Computed properties of AlB5N4Sb2 (P3m1)

This crystal was built from AlB5N4P2 (P3m1; itself made from BN by substitution) by replacing P by Sb.

How was it computed?
The geometry is from r2SCAN+rVV10 (our DFT code, 500 eV cutoff) under symmetry constraints. Values from rVV10 (our DFT code) follow a separate relaxation.

Computing times, on virtual CPUs of a shared Intel Xeon (Granite Rapids) server
Method | k-points | One run
r2SCAN+rVV10 (our DFT code) | 13×13×2 | 2.2 min on 1 CPU
r2SCAN+rVV10 (VASP) | 13×13×2 | not given
rVV10 (our DFT code) | 13×13×2 | 67 s on 1 CPU
r2SCAN (VASP) | 13×13×2 | not given
One run is the wall time to compute the 12-atom cell from scratch, at fixed geometry with those k-points, plus any analysis of its bands, orbitals and charges, which differs between methods.

An atom moved by 1.6 Å as the cell relaxed, so its bonds may not be those that it was built with. A machine-learned potential finds that this structure, once disturbed, distorts and gains at least 847 meV per atom. The density of states is a broadened average over interpolated bands, and can be 20% or more from the value at the Fermi level itself.

Where are the atoms?
The crystal is trigonal (P3m1). Its primitive cell in fractional coordinates:
a, b, c = 2.797, 2.797, 21.795 Å; α, β, γ = 90°, 90°, 120°
B 0 0 0.1592
B 0 0 0.0787
B 0 0 0.658
B 0 0 0.4037
B 0 0 0.9292
N 0.6667 0.3333 0.0682
N 0.6667 0.3333 0.4036
N 0.6667 0.3333 0.7912
N 0.3333 0.6667 0.9302
Al 0 0 0.7656
Sb 0.3333 0.6667 0.2417
Sb 0.3333 0.6667 0.5707

What does the calculation predict?
Method | Formation energy (eV/atom) | Volume per atom (Å³) | Density of states within 0.4 eV of E_F (states/eV per atom)
r2SCAN+rVV10 | 0.368 | 12.31 | 0.35
rVV10 | 0.400 | 12.79 | 0.37

It has no band gap in r2SCAN+rVV10.

What is known of its stability?
In r2SCAN+rVV10 it is unstable against its elements.